Magnetic moments of SrBi2Fe2O7 (R32)

The starting structure is that of BaSb2Al2O7 (R32), with Al replaced by Fe, Ba replaced by Sr, and Sb replaced by Bi.

Method
VASP relaxed the atoms and the lattice in PBE+U, with PBE PAW potentials (O, Fe_pv, Sr_sv, Bi), a 520 eV cutoff, Gaussian smearing of 0.05 eV, U = 5.3 eV on Fe d and 4×4×3 k-points along the computed cell's own vectors. r2SCAN was run once at that geometry, with no U, from the same starting spins. The spins are collinear and spin–orbit coupling is left out, so no moment has an orbital part. An atom's moment is the part within a sphere round it, so the atoms' moments needn't add up to the cell's. In a test, such moments on V to Ni lay typically 0.2 to 0.4 μB from measured ordered moments. In a test, a search of spin orders like the one below ended with antiparallel spins for three in four known antiferromagnets, and with parallel ones for seven in eight ferromagnets.

Computing times, on virtual CPUs of a shared Intel Xeon server
Method | k-points | Work | Runs | Total CPU time
PBE+U (VASP) | 4×4×3 | 1 cell of 24 atoms, relaxed | 9 | 5.1 h
r2SCAN (VASP) | 4×4×3 | 1 cell of 24 atoms, fixed geometry | 1 | 80 min
A total includes any relaxation, mostly from another method's geometry, and further runs for band edges, spin states, other properties or references, whose cells and meshes can differ.

The PBE+U formation energy is against the pure elements, each relaxed by the same method but with no U on Fe. It includes the fitted corrections of Wang et al. (2021) that the Materials Project uses: −0.687 eV for each O and −2.256 eV for each Fe. In a test on known compounds, such values lay typically 0.05 eV per atom from measured enthalpies, and over 0.18 in one case of ten. It doesn't show whether the crystal is stable against other compounds.

Structure
The crystal is trigonal (R32). Its 24-atom cell in JSON:
{"lattice_angstrom": [[5.6482, 0.0, 0.0], [-2.8241, -1.6305, -8.0527], [0.0, 9.783, 0.0]], "species": ["O", "O", "O", "O", "O", "O", "O", "O", "O", "O", "O", "O", "O", "O", "Fe", "Fe", "Fe", "Fe", "Sr", "Sr", "Bi", "Bi", "Bi", "Bi"], "fractional": [[0.3321, 0.3009, 0.8964], [0.7902, 0.3009, 0.7178], [0.329, 0.3009, 0.5362], [0.9893, 0.6991, 0.7822], [0.5313, 0.6991, 0.6036], [0.0, 0.0, 0.0], [0.5282, 0.6991, 0.9638], [0.8321, 0.3009, 0.3964], [0.2902, 0.3009, 0.2178], [0.829, 0.3009, 0.0362], [0.4893, 0.6991, 0.2822], [0.0313, 0.6991, 0.1036], [0.5, 0.0, 0.5], [0.0282, 0.6991, 0.4638], [0.6154, 0.2309, 0.5385], [0.8846, 0.7691, 0.9615], [0.1154, 0.2309, 0.0385], [0.3846, 0.7691, 0.4615], [0.25, 0.5, 0.75], [0.75, 0.5, 0.25], [0.9179, 0.8358, 0.6393], [0.5821, 0.1642, 0.8607], [0.4179, 0.8358, 0.1393], [0.0821, 0.1642, 0.3607]]}

Spin moments in μB, in the same order of atoms:
PBE+U: −0.12 0.11 0.11 0.11 −0.12 0.00 0.11 0.12 −0.11 −0.11 −0.11 0.12 0.00 −0.11 4.17 4.17 −4.17 −4.17 0.00 0.00 −0.01 −0.01 0.01 0.01
r2SCAN: −0.16 0.15 0.15 0.15 −0.16 0.00 0.15 0.16 −0.15 −0.15 −0.15 0.16 0.00 −0.15 3.93 3.93 −3.93 −3.93 0.00 0.00 −0.01 −0.01 0.01 0.01

Results
Net spin moment of the 24-atom cell: PBE+U gives 0.00 μB, r2SCAN gives 0.00 μB
Formation energy: PBE+U gives −1.897 eV/atom
Volume: PBE+U gives 18.54 Å³ per atom

In PBE+U the state given has antiparallel spins that cancel, and a gap at the computed k-points. Its spins started with sizes of 5 μB on Fe. The cell was doubled to hold this order. The crystal was first relaxed from a start with parallel spins, and two other patterns of signs were then tried at that geometry. The lower lay 103 meV per atom of Fe below the first state, so it was relaxed in its turn and is the one given. The first had parallel spins, with a net moment of 20.00 μB for this cell. An order that wasn't tried may lie lower. The relaxation kept the symmetry of the atoms and their starting spins. Any distortions of under 0.02 Å were then averaged out.